Relaxed structures: Cd2SnSiO6

One point defect at a time was put into Cd2SnSiO6: O vacancy (next to 1 Si); Cd-on-Sn antisite. The perfect cell has 40 atoms. Its lattice was held, and the atoms relaxed.

Cd2SnSiO6 (R3), relaxed in HSE06:
{"group": "R3", "cell": {"a": 5.201, "c": 14.856}, "sites": [["Cd", "3a", 0, 0, 0.3664], ["Cd", "3a", 0, 0, 0.6306], ["O", "9b", 0.0187, 0.2867, 0.7635], ["O", "9b", 0.0211, 0.6198, 0.5717], ["Si", "3a", 0, 0, 0.8407], ["Sn", "3a", 0, 0, 0.1567]]}

A neutral O vacancy (next to 1 Si) in Cd2SnSiO6 (R3), 40-atom cell, relaxed in HSE06:
39
Lattice="5.2012 3.0029 -4.9519 0 -6.0058 -4.9519 -5.2012 3.0029 -4.9519" pbc="T T T"
Sn 0.022 0.059 -12.578
O 0.54 -1.611 -11.415
O -1.657 0.211 -11.375
O 1.146 1.256 -11.295
Cd 0.035 2.991 -10.536
Cd -2.618 -1.547 -10.398
Cd 2.578 -1.475 -10.418
Cd 0.016 0.032 -9.42
O -0.71 4.387 -8.603
O -3.342 -2.758 -8.467
O 1.804 -2.696 -8.479
O -1.135 -1.563 -8.456
O 4.068 -1.566 -8.508
O -0.866 1.84 -8.524
O -3.273 -0.244 -8.406
O 1.947 -0.213 -8.427
O 1.338 2.825 -8.3
Sn 0.013 -3.004 -7.565
Sn -2.615 1.468 -7.535
Si -0.178 3.191 -7.533
Si -2.555 -1.514 -7.305
Si 2.622 -1.547 -7.33
Sn 2.542 1.44 -7.326
O 0.607 -4.608 -6.404
O -1.646 -2.703 -6.36
O 3.283 -0.26 -6.37
O -1.414 2.794 -6.411
O 1.107 -1.723 -6.344
O -1.958 -0.089 -6.328
O -4.225 1.809 -6.276
O 3.723 2.883 -6.32
Cd 0.197 0.279 -5.694
Cd -0.031 -2.852 -4.462
Cd 2.456 1.464 -4.465
Cd -2.613 1.336 -4.36
O -0.619 1.302 -3.561
O 1.397 -0.176 -3.476
O -0.896 -1.221 -3.377
Si -0.025 -0.009 -2.363

A neutral O vacancy (next to 1 Si) in Cd2SnSiO6 (R3), 40-atom cell, relaxed in PBEsol:
39
Lattice="5.2182 3.0128 -4.921 0 -6.0255 -4.921 -5.2182 3.0128 -4.921" pbc="T T T"
Sn 0.021 0.056 -12.505
O 0.542 -1.623 -11.322
O -1.661 0.221 -11.276
O 1.153 1.253 -11.2
Cd 0.039 2.996 -10.482
Cd 2.582 -1.477 -10.361
Cd -2.625 -1.551 -10.342
Cd 0.018 0.028 -9.365
O -0.718 4.393 -8.557
O -0.857 1.841 -8.476
O -3.344 -2.767 -8.422
O 1.825 -2.709 -8.439
O -1.145 -1.562 -8.416
O 4.079 -1.552 -8.448
O -3.29 -0.255 -8.363
O 1.958 -0.221 -8.388
O 1.344 2.844 -8.276
Sn 0.015 -3.015 -7.532
Sn -2.624 1.47 -7.495
Si -0.176 3.191 -7.476
Si -2.563 -1.521 -7.251
Si 2.631 -1.546 -7.273
Sn 2.55 1.454 -7.301
O 0.603 -4.623 -6.348
O -1.647 -2.713 -6.303
O 1.106 -1.719 -6.293
O 3.272 -0.245 -6.289
O -1.965 -0.092 -6.268
O -1.423 2.798 -6.345
O 3.731 2.89 -6.262
O -4.245 1.819 -6.225
Cd 0.194 0.293 -5.664
Cd -0.025 -2.865 -4.447
Cd 2.472 1.46 -4.447
Cd -2.624 1.35 -4.349
O -0.623 1.295 -3.558
O 1.397 -0.174 -3.473
O -0.891 -1.226 -3.371
Si -0.026 -0.011 -2.346

A neutral O vacancy (next to 1 Si) in Cd2SnSiO6 (R3), 40-atom cell, relaxed in r2SCAN:
39
Lattice="5.2107 3.0084 -4.9407 0 -6.0168 -4.9407 -5.2107 3.0084 -4.9407" pbc="T T T"
Sn 0.023 0.058 -12.556
O 0.536 -1.617 -11.378
O -1.656 0.218 -11.337
O 1.153 1.251 -11.258
Cd 0.038 2.994 -10.509
Cd -2.621 -1.551 -10.371
Cd 2.58 -1.474 -10.392
Cd 0.016 0.03 -9.416
O -0.714 4.391 -8.583
O 1.817 -2.704 -8.463
O 4.077 -1.559 -8.484
O -0.867 1.844 -8.513
O -3.341 -2.767 -8.448
O -1.139 -1.561 -8.439
O -3.284 -0.252 -8.389
O 1.952 -0.217 -8.414
O 1.337 2.835 -8.289
Sn 0.016 -3.009 -7.557
Sn -2.622 1.469 -7.527
Si -0.18 3.194 -7.51
Si -2.558 -1.518 -7.28
Si 2.629 -1.547 -7.305
Sn 2.544 1.447 -7.322
O 0.602 -4.615 -6.38
O -1.414 2.789 -6.384
O -1.644 -2.704 -6.337
O 1.112 -1.725 -6.324
O 3.278 -0.254 -6.338
O -1.968 -0.092 -6.304
O -4.234 1.818 -6.257
O 3.732 2.883 -6.292
Cd 0.193 0.286 -5.673
Cd -0.029 -2.857 -4.47
Cd 2.467 1.463 -4.475
Cd -2.618 1.34 -4.377
O -0.624 1.302 -3.555
O 1.396 -0.174 -3.475
O -0.897 -1.219 -3.378
Si -0.027 -0.009 -2.353

A neutral O vacancy (next to 1 Si) in Cd2SnSiO6 (R3), 40-atom cell, relaxed in r2SCAN+D3(BJ):
39
Lattice="5.1982 3.0012 -4.9153 0 -6.0024 -4.9153 -5.1982 3.0012 -4.9153" pbc="T T T"
Sn 0.024 0.056 -12.495
O 0.533 -1.617 -11.311
O -1.649 0.22 -11.27
O 1.152 1.243 -11.193
Cd 0.041 2.986 -10.455
Cd -2.616 -1.548 -10.321
Cd 2.574 -1.47 -10.341
Cd 0.016 0.028 -9.375
O -0.864 1.838 -8.47
O -0.715 4.379 -8.538
O -3.33 -2.765 -8.405
O 1.818 -2.7 -8.419
O -1.136 -1.556 -8.398
O 4.069 -1.552 -8.44
O 1.948 -0.218 -8.375
O -3.28 -0.255 -8.348
O 1.333 2.833 -8.256
Sn 0.018 -3 -7.521
Sn -2.617 1.464 -7.494
Si -0.178 3.182 -7.467
Si 2.624 -1.541 -7.264
Sn 2.531 1.446 -7.29
Si -2.552 -1.516 -7.239
O 0.598 -4.604 -6.341
O -1.637 -2.697 -6.299
O 1.11 -1.718 -6.286
O 3.268 -0.248 -6.297
O -1.964 -0.092 -6.268
O -1.413 2.777 -6.342
O 3.722 2.873 -6.253
O -4.224 1.816 -6.222
Cd 0.193 0.294 -5.649
Cd -0.03 -2.848 -4.452
Cd 2.463 1.459 -4.458
Cd -2.609 1.338 -4.364
O 1.392 -0.173 -3.464
O -0.621 1.299 -3.541
O -0.898 -1.212 -3.367
Si -0.029 -0.009 -2.341

A neutral Cd-on-Sn antisite in Cd2SnSiO6 (R3), 40-atom cell, spin-polarized, relaxed in HSE06:
{"group": "R3", "cell": {"a": 10.402, "c": 14.856}, "sites": [["Cd", "3a", 0, 0, 0.3686], ["Cd", "3a", 0, 0, 0.6398], ["Cd", "3a", 0, 0, 0.846], ["Cd", "9b", 0.0004, 0.4981, 0.633], ["Cd", "9b", 0.1643, 0.8308, 0.7034], ["O", "9b", 0.008, 0.7022, 0.4273], ["O", "9b", 0.0085, 0.8656, 0.2355], ["O", "9b", 0.0104, 0.1995, 0.4283], ["O", "9b", 0.0122, 0.3672, 0.2375], ["O", "9b", 0.021, 0.8272, 0.5695], ["O", "9b", 0.023, 0.156, 0.0941], ["O", "9b", 0.1661, 0.7033, 0.5695], ["O", "9b", 0.1851, 0.4797, 0.4273], ["Si", "3a", 0, 0, 0.1586], ["Si", "9b", 0.0047, 0.5034, 0.1601], ["Sn", "9b", 0.0005, 0.4999, 0.8433]]}

A neutral Cd-on-Sn antisite in Cd2SnSiO6 (R3), 40-atom cell, spin-polarized, relaxed in PBEsol:
{"group": "R3", "cell": {"a": 10.436, "c": 14.763}, "sites": [["Cd", "3a", 0, 0, 0.3684], ["Cd", "3a", 0, 0, 0.6437], ["Cd", "3a", 0, 0, 0.8484], ["Cd", "9b", 0.0001, 0.5017, 0.3708], ["Cd", "9b", 0.0013, 0.4987, 0.6332], ["O", "9b", 0.0068, 0.8652, 0.2359], ["O", "9b", 0.0094, 0.7027, 0.4262], ["O", "9b", 0.0097, 0.1991, 0.4267], ["O", "9b", 0.0118, 0.3665, 0.2378], ["O", "9b", 0.023, 0.8298, 0.5698], ["O", "9b", 0.0243, 0.1564, 0.0924], ["O", "9b", 0.166, 0.7049, 0.5714], ["O", "9b", 0.1843, 0.4808, 0.4269], ["Si", "3a", 0, 0, 0.1576], ["Si", "9b", 0.0036, 0.5014, 0.1592], ["Sn", "9b", 0.0003, 0.501, 0.8437]]}

A neutral Cd-on-Sn antisite in Cd2SnSiO6 (R3), 40-atom cell, spin-polarized, relaxed in r2SCAN:
{"group": "R3", "cell": {"a": 10.421, "c": 14.822}, "sites": [["Cd", "3a", 0, 0, 0.3678], ["Cd", "3a", 0, 0, 0.6437], ["Cd", "3a", 0, 0, 0.8482], ["Cd", "9b", 0.0005, 0.5023, 0.3701], ["Cd", "9b", 0.0006, 0.498, 0.6344], ["O", "9b", 0.0074, 0.8652, 0.2353], ["O", "9b", 0.0086, 0.7031, 0.4266], ["O", "9b", 0.0099, 0.1994, 0.4275], ["O", "9b", 0.0119, 0.3668, 0.2374], ["O", "9b", 0.022, 0.8291, 0.5694], ["O", "9b", 0.024, 0.1562, 0.0931], ["O", "9b", 0.1647, 0.704, 0.5703], ["O", "9b", 0.1849, 0.48, 0.4272], ["Si", "3a", 0, 0, 0.1576], ["Si", "9b", 0.0042, 0.5023, 0.1592], ["Sn", "9b", 0.0004, 0.5005, 0.8437]]}

A neutral Cd-on-Sn antisite in Cd2SnSiO6 (R3), 40-atom cell, spin-polarized, relaxed in r2SCAN+D3(BJ):
{"group": "R3", "cell": {"a": 10.396, "c": 14.746}, "sites": [["Cd", "3a", 0, 0, 0.368], ["Cd", "3a", 0, 0, 0.6442], ["Cd", "3a", 0, 0, 0.8486], ["Cd", "9b", 0.0006, 0.5024, 0.3703], ["Cd", "9b", 0.0007, 0.498, 0.6348], ["O", "9b", 0.0071, 0.8651, 0.2354], ["O", "9b", 0.0086, 0.7034, 0.4262], ["O", "9b", 0.0097, 0.1996, 0.427], ["O", "9b", 0.0118, 0.3668, 0.2376], ["O", "9b", 0.0221, 0.8294, 0.5695], ["O", "9b", 0.0242, 0.1563, 0.0927], ["O", "9b", 0.1644, 0.7037, 0.5703], ["O", "9b", 0.1852, 0.4802, 0.4269], ["Si", "3a", 0, 0, 0.1575], ["Si", "9b", 0.0042, 0.5023, 0.159], ["Sn", "9b", 0.0004, 0.5006, 0.844]]}
